ErThAu2 (Pmma)

ErThAu2 was modelled from ThAu (Cmcm) by making a 1 + 1 superlattice of Th and Er (100) planes.

Method
Structure relaxed by PBEsol in a DFT program. Also run on that structure: r2SCAN. Relaxed separately: the machine-learned potential PET-OMat-S.

Computing times, on virtual CPUs of a shared Intel Xeon (Granite Rapids) server
Method | k-points | One run
PBEsol | 10×9×3 | 59 s on 16 CPUs
r2SCAN | 10×9×3 | 5.3 min on 4 CPUs
PET-OMat-S | n/a | under 1 s on 1 CPU
One run is the wall time to compute the 8-atom cell from scratch, at fixed geometry with those k-points, plus any analysis of its bands, orbitals and charges, which differs between methods.

PBEsol: Without U the 4f levels lie too near the Fermi level. r2SCAN: Without U the 4f levels lie too near the Fermi level. The density of states is a broadened average over interpolated bands, and can be 20% or more from the value at the Fermi level itself. Bulk ErThAu2 (1 + 1 superlattice) was computed with parallel spins. At its relaxed geometry under PBEsol, the lower of two antiparallel starts ends within 15 meV per magnetic atom, so the true order is left open.

Structure
The crystal is orthorhombic (Pmma). Its primitive cell in extended XYZ format, in Å:
8
Lattice="0 0 3.8191 4.6295 0 0 0 11.0381 0" pbc="T T T"
Au 1.157 6.477 0
Au 1.157 0.928 1.91
Au 3.472 4.561 0
Au 3.472 10.11 1.91
Er 1.157 9.598 0
Er 3.472 1.44 0
Th 1.157 3.891 1.91
Th 3.472 7.147 1.91

Properties
Property | PBEsol | PET-OMat-S | r2SCAN
Formation energy (eV/atom) | −0.758 | −0.769 | n/a
Spin moment per atom (μB) | 0.63 | n/a | 0.67
Volume per atom (Å³) | 24.39 | 25.08 | n/a
Bulk modulus (GPa) | n/a | 89 | n/a
Density of states within 0.4 eV of E_F (states/eV per atom) | 1.97 | n/a | 1.40

It has no band gap in PBEsol, and the states at the Fermi level are mainly Er f.

Stability
At 0 K, PET-OMat-S finds it unstable, with imaginary vibration in a supercell of 64 atoms (down to 26i cm⁻¹).